Crystal record: TiV2Mo9 (Immm)

TiV2Mo9 was derived from VMo3 (Fm-3m) by replacing 33.3% of the V by Ti in an ordered pattern.

Method
r2SCAN: meta-GGA DFT, gave the structure
HSE06: hybrid DFT, relaxed for itself
PBEsol: plane-wave DFT, relaxed for itself
PET-MAD-S 1.6: machine-learned potential, relaxed for itself

Computing times, on virtual CPUs of a shared AMD EPYC server
Method | k-points | One run
r2SCAN | 7×7×7 | 2.1 min on 1 CPU
PBEsol | 7×7×7 | 63 s on 1 CPU
r2SCAN (second run) | 7×7×7 | 82 s on 1 CPU
HSE06 | 7×7×7 | 52 s on 12 CPUs
PET-MAD-S 1.6 | n/a | under 1 s on 1 CPU
One run is the wall time to compute the 12-atom cell from scratch, at fixed geometry with those k-points, plus any analysis of its bands, orbitals and charges, which differs between methods.

HSE06 tends to make a metal's bands too wide and its moments too large, so a GGA is often nearer to measurement. The density of states is a broadened average over interpolated bands, and can be 20% or more from the value at the Fermi level itself.

Properties
Property | r2SCAN | HSE06 | PBEsol | PET-MAD-S 1.6
Formation energy (eV/atom) | −0.110 | −0.107 | −0.113 | −0.131
Volume per atom (Å³) | 15.18 | 14.96 | 14.87 | 15.25
Bulk modulus (GPa) | n/a | n/a | 254 | 180
Density of states within 0.4 eV of E_F (states/eV per atom) | 0.58 | 0.47 | 0.60 | n/a
Shear modulus (GPa) | n/a | n/a | 100 | 85
Debye temperature from elasticity (K) | n/a | n/a | 442 | 408

It has no band gap in r2SCAN. It has none in HSE06 either.

Stability
At 0 K, r2SCAN finds no imaginary vibration at the zone centre. Its r2SCAN energy of mixing from VMo3 and TiMo3 in the Fm-3m structure is −4 meV/atom.

Structure
data_TiV2Mo9
_symmetry_space_group_name_H-M 'Immm'
_symmetry_Int_Tables_number 71
_cell_length_a 4.416
_cell_length_b 6.236
_cell_length_c 13.232
_cell_angle_alpha 90
_cell_angle_beta 90
_cell_angle_gamma 90
loop_
_atom_site_label
_atom_site_fract_x
_atom_site_fract_y
_atom_site_fract_z
Ti1 0 0 0
V1 0 0 0.3334
Mo1 0.5 0 0.167
Mo2 0 0.5 0
Mo3 0 0.2517 0.1683
Mo4 0 0.2462 0.5